Computed properties of La2Bi4O8BrCl (I4/mmm)

La2Bi4O8BrCl was derived from LuSb2O4Cl (P4/mmm) by replacing Lu by La, then replacing 50% of the Cl by Br in an ordered pattern, then replacing Sb by Bi.

The geometry is from r2SCAN (VASP, 520 eV cutoff) under symmetry constraints. Single-point runs followed with the hybrid HSE06 (VASP). Values from PBEsol (VASP) follow a separate relaxation.

Computing times, on virtual CPUs of a shared Intel Xeon server
Method | k-points | One run
r2SCAN (VASP) | 5×5×5 | 5.2 min on 8 CPUs
PBEsol (VASP) | 5×5×5 | 3.7 min on 4 CPUs
LAK (VASP) | 5×5×5 | 6.2 min on 4 CPUs
MS0 (VASP) | 5×5×5 | 4.9 min on 4 CPUs
HSE06 (VASP) | 3×3×3 | 16 min on 16 CPUs
M06-SX (VASP) | 3×3×3 | 18 min on 16 CPUs
One run is the wall time to compute the 16-atom cell from scratch, at fixed geometry with those k-points, plus any analysis of its bands, orbitals and charges, which differs between methods.

Spin-orbit coupling is left out of the properties listed below, though the crystal holds Bi. The formation energy's elemental references include the Br2 molecule.

The crystal is tetragonal (I4/mmm). Its primitive cell in POSCAR format:
La2Bi4O8BrCl
1.0
-3.9671 3.9671 0
-3.9671 -3.9671 0
3.9671 0 9.2688
O Br Cl Bi La
8 1 1 4 2
Direct
0.3318 0.8315 0.1634
0.8315 0.3318 0.1634
0.6685 0.1682 0.8366
0.1682 0.6685 0.8366
0.8315 0.8315 0.1634
0.3318 0.3318 0.1634
0.1682 0.1682 0.8366
0.6685 0.6685 0.8366
0.25 0.25 0.5
0.75 0.75 0.5
0.1394 0.6394 0.2787
0.6394 0.1394 0.2787
0.3606 0.8606 0.7213
0.8606 0.3606 0.7213
0 0 0.9999
0.5 0.5 0.0001

Band gap (eV): r2SCAN gives 1.59, HSE06 gives 2.10, PBEsol gives 1.06
Formation energy (eV/atom): r2SCAN gives −2.198, PBEsol gives −2.078
Volume per atom (Å³): r2SCAN gives 18.23, PBEsol gives 17.73
Bulk modulus (GPa): PBEsol gives 69

In r2SCAN the gap is indirect; the conduction edge is mainly Bi p.

At 0 K, the machine-learned potential MACE-MPA-0 finds it unstable against strain.